Lu8CoIn3 (P63mc)

The starting structure is Materials Project mp-1190756.

Method
VASP relaxed the atoms and the lattice in PBE, with PBE PAW potentials (Co, In_d, Lu_3), a 520 eV cutoff, Gaussian smearing of 0.1 eV and 3×3×4 k-points along the computed cell's own vectors. The spins are collinear and spin–orbit coupling is left out, so no moment has an orbital part. An atom's moment is the part within a sphere round it, so the atoms' moments needn't add up to the cell's.

Computing times, on virtual CPUs of a shared Intel Xeon server
Method | k-points | Work | Runs | Total CPU time
PBE (VASP) | 3×3×4 | 1 cell of 24 atoms, relaxed | 4 | 4.3 h
A total includes any relaxation, mostly from another method's geometry, and further runs for band edges, spin states, other properties or references, whose cells and meshes can differ.

The PBE formation energy is against the pure elements, each relaxed by the same method, and has no fitted corrections. In a test on known compounds, such values lay typically 0.05 eV per atom from measured enthalpies, and over 0.18 in one case of ten. It doesn't show whether the crystal is stable against other compounds.

Structure
The crystal is hexagonal, P63mc (No. 186), with a = 10.142 Å, c = 6.870 Å. These and the sites are of the conventional cell, and the computed one has 24 atoms.

Element | Site | Position | Spin moment in PBE (μB)
Co | 2b | 2/3, 1/3, 0.2992 | 0.00
In | 6c | 0.1624, 0.3247, 0.2681 | 0.00
Lu | 6c | 0.0697, 0.5348, 0.0228 | 0.00
Lu | 6c | 0.3590, 0.1795, 0.2281 | 0.00
Lu | 2b | 1/3, 2/3, 0.4133 | 0.00
Lu | 2a | 0, 0, 0.0081 | 0.00

Results
Net spin moment of the 24-atom cell: PBE gives 0.00 μB
Formation energy: PBE gives −0.358 eV/atom
Volume: PBE gives 25.50 Å³ per atom

In PBE the state given has no atom with a moment of 0.1 μB or more, and no gap or one of under 0.1 eV. Its spins started with sizes of 2.5 μB on Co. The crystal was first relaxed from a start with parallel spins, and one other pattern of signs was then tried at that geometry. That ended with much the same moments as the first. An order that wasn't tried may lie lower. The relaxation kept the symmetry of the atoms and their starting spins. Any distortions of under 0.02 Å were then averaged out.

Experiment
The measured lattice constant a is 10.1168 Å (Dzevenko et al., 2013; one of 2 reports), while PBE gives 10.142 Å. The measured lattice constant c is 6.7977 Å (Dzevenko et al., 2013; one of 2 reports), while PBE gives 6.870 Å.